Relaxed structures: ZrN

Films of ZrN with (10-10) faces were cut to different thicknesses. Each has the bulk's composition, and bare surfaces. The in-plane lattice was held at the bulk's, and all atoms relaxed.

The (10-10) surface of ZrN (P63/mmc), 5.5 Å film, relaxed in PBE (GPAW):
8
Lattice="3.1927 0 0 0 5.6809 0 0 0 17.6212" pbc="T T F"
N 0 4.261 6.824
Zr 1.596 2.903 7.425
Zr 1.596 5.618 7.425
N 0 1.42 8.369
N 1.596 4.261 9.252
Zr 0 0.063 10.196
Zr 0 2.778 10.196
N 1.596 1.42 10.797

The (10-10) surface of ZrN (P63/mmc), 8.3 Å film, relaxed in PBE (GPAW):
12
Lattice="3.1927 0 0 0 5.6809 0 0 0 20.3939" pbc="T T F"
N 0 4.261 6.819
Zr 1.596 2.895 7.41
Zr 1.596 5.626 7.41
N 0 1.42 8.375
N 1.596 4.261 9.272
Zr 0 0 10.197
Zr 0 2.84 10.197
N 1.596 1.42 11.122
N 0 4.261 12.019
Zr 1.596 0.055 12.984
Zr 1.596 2.785 12.984
N 0 1.42 13.575

The (10-10) surface of ZrN (P63/mmc), 11.1 Å film, relaxed in PBE (GPAW):
16
Lattice="3.1927 0 0 0 5.6809 0 0 0 23.1666" pbc="T T F"
N 0 4.261 6.805
Zr 1.596 2.898 7.399
Zr 1.596 5.623 7.399
N 0 1.42 8.385
N 1.596 4.261 9.269
Zr 0 0.007 10.18
Zr 0 2.834 10.18
N 1.596 1.42 11.111
N 0 4.261 12.056
Zr 1.596 2.847 12.987
Zr 1.596 5.674 12.987
N 0 1.42 13.898
N 1.596 4.261 14.782
Zr 0 0.058 15.767
Zr 0 2.783 15.767
N 1.596 1.42 16.361
